Relaxed structures: TiMoReSe6

Biaxial strain was applied to TiMoReSe6 in the (010) plane. Positive strain is tensile. Indices refer to the conventional cell of the ordered crystal (Cm). The atoms and the rest of the lattice relaxed, so that the only stress is the imposed one.

TiMoReSe6 (Cm), -1.2% biaxial strain in the (010) plane, relaxed in r2SCAN+rVV10 (VASP):
{"group": "Cm", "cell": {"a": 15.967, "b": 3.351, "c": 7.409, "beta": 111.88}, "sites": [["Mo", "2a", 0.1633, 0.5, 0.3285], ["Re", "2a", 0.0014, 0, 0.0027], ["Se", "2a", 0.1104, 0.5, 0.9645], ["Se", "2a", 0.165, 0, 0.5865], ["Se", "2a", 0.277, 0, 0.3007], ["Se", "2a", 0.334, 0.5, 0.9256], ["Se", "2a", 0.4477, 0.5, 0.6374], ["Se", "2a", 0.4968, 0, 0.2503], ["Ti", "2a", 0.3365, 0, 0.6738]]}

TiMoReSe6 (Cm), -1.2% biaxial strain in the (010) plane, relaxed in rev-vdW-DF2 (VASP):
{"group": "Cm", "cell": {"a": 15.866, "b": 3.346, "c": 7.35, "beta": 111.51}, "sites": [["Mo", "2a", 0.3367, 0, 0.6711], ["Re", "2a", 0.4987, 0.5, 0.9976], ["Se", "2a", 0.0044, 0.5, 0.7461], ["Se", "2a", 0.0515, 0, 0.3665], ["Se", "2a", 0.1674, 0, 0.0723], ["Se", "2a", 0.2219, 0.5, 0.7017], ["Se", "2a", 0.3357, 0.5, 0.41], ["Se", "2a", 0.3883, 0, 0.0386], ["Ti", "2a", 0.1636, 0.5, 0.3262]]}

TiMoReSe6 (Cm), -2.4% biaxial strain in the (010) plane, relaxed in r2SCAN+rVV10 (VASP):
{"group": "Cm", "cell": {"a": 15.773, "b": 3.369, "c": 7.319, "beta": 111.88}, "sites": [["Mo", "2a", 0.3364, 0, 0.6707], ["Re", "2a", 0.4984, 0.5, 0.9969], ["Se", "2a", 0.004, 0.5, 0.7481], ["Se", "2a", 0.052, 0, 0.3653], ["Se", "2a", 0.1671, 0, 0.0733], ["Se", "2a", 0.2224, 0.5, 0.7011], ["Se", "2a", 0.3356, 0.5, 0.4116], ["Se", "2a", 0.389, 0, 0.0375], ["Ti", "2a", 0.1632, 0.5, 0.3254]]}

TiMoReSe6 (Cm), -2.4% biaxial strain in the (010) plane, relaxed in rev-vdW-DF2 (VASP):
{"group": "Cm", "cell": {"a": 15.673, "b": 3.365, "c": 7.261, "beta": 111.51}, "sites": [["Mo", "2a", 0.3362, 0, 0.6701], ["Re", "2a", 0.4984, 0.5, 0.9972], ["Se", "2a", 0.0051, 0.5, 0.7445], ["Se", "2a", 0.0512, 0, 0.3692], ["Se", "2a", 0.1685, 0, 0.0712], ["Se", "2a", 0.2212, 0.5, 0.7036], ["Se", "2a", 0.3364, 0.5, 0.408], ["Se", "2a", 0.3876, 0, 0.0406], ["Ti", "2a", 0.1633, 0.5, 0.3256]]}

TiMoReSe6 (Cm), -3.6% biaxial strain in the (010) plane, relaxed in r2SCAN+rVV10 (VASP):
{"group": "Cm", "cell": {"a": 15.579, "b": 3.391, "c": 7.229, "beta": 111.88}, "sites": [["Mo", "2a", 0.336, 0, 0.6699], ["Re", "2a", 0.4981, 0.5, 0.9964], ["Se", "2a", 0.0048, 0.5, 0.7467], ["Se", "2a", 0.0517, 0, 0.3679], ["Se", "2a", 0.1681, 0, 0.0722], ["Se", "2a", 0.2218, 0.5, 0.7031], ["Se", "2a", 0.3363, 0.5, 0.4097], ["Se", "2a", 0.3884, 0, 0.0396], ["Ti", "2a", 0.1628, 0.5, 0.3245]]}

TiMoReSe6 (Cm), -3.6% biaxial strain in the (010) plane, relaxed in rev-vdW-DF2 (VASP):
{"group": "Cm", "cell": {"a": 15.48, "b": 3.388, "c": 7.172, "beta": 111.51}, "sites": [["Mo", "2a", 0.3359, 0, 0.6692], ["Re", "2a", 0.4981, 0.5, 0.9966], ["Se", "2a", 0.0059, 0.5, 0.7431], ["Se", "2a", 0.051, 0, 0.3718], ["Se", "2a", 0.1695, 0, 0.0702], ["Se", "2a", 0.2207, 0.5, 0.7056], ["Se", "2a", 0.337, 0.5, 0.4062], ["Se", "2a", 0.3871, 0, 0.0426], ["Ti", "2a", 0.1629, 0.5, 0.3247]]}

TiMoReSe6 (Cm), -3.6% biaxial strain in the (010) plane, other dimensions held, relaxed in r2SCAN+rVV10 (VASP):
{"group": "Cm", "cell": {"a": 15.579, "b": 3.337, "c": 7.229, "beta": 111.88}, "sites": [["Mo", "2a", 0.3363, 0, 0.6704], ["Re", "2a", 0.4983, 0.5, 0.997], ["Se", "2a", 0.0051, 0.5, 0.7454], ["Se", "2a", 0.0513, 0, 0.3685], ["Se", "2a", 0.1683, 0, 0.0715], ["Se", "2a", 0.2213, 0.5, 0.703], ["Se", "2a", 0.3363, 0.5, 0.4088], ["Se", "2a", 0.3878, 0, 0.0402], ["Ti", "2a", 0.1632, 0.5, 0.3253]]}

TiMoReSe6 (Cm), -3.6% biaxial strain in the (010) plane, other dimensions held, relaxed in rev-vdW-DF2 (VASP):
{"group": "Cm", "cell": {"a": 15.48, "b": 3.331, "c": 7.172, "beta": 111.51}, "sites": [["Mo", "2a", 0.3362, 0, 0.6698], ["Re", "2a", 0.4984, 0.5, 0.9972], ["Se", "2a", 0.0062, 0.5, 0.7416], ["Se", "2a", 0.0506, 0, 0.3724], ["Se", "2a", 0.1698, 0, 0.0694], ["Se", "2a", 0.2201, 0.5, 0.7056], ["Se", "2a", 0.3371, 0.5, 0.4052], ["Se", "2a", 0.3864, 0, 0.0432], ["Ti", "2a", 0.1634, 0.5, 0.3255]]}
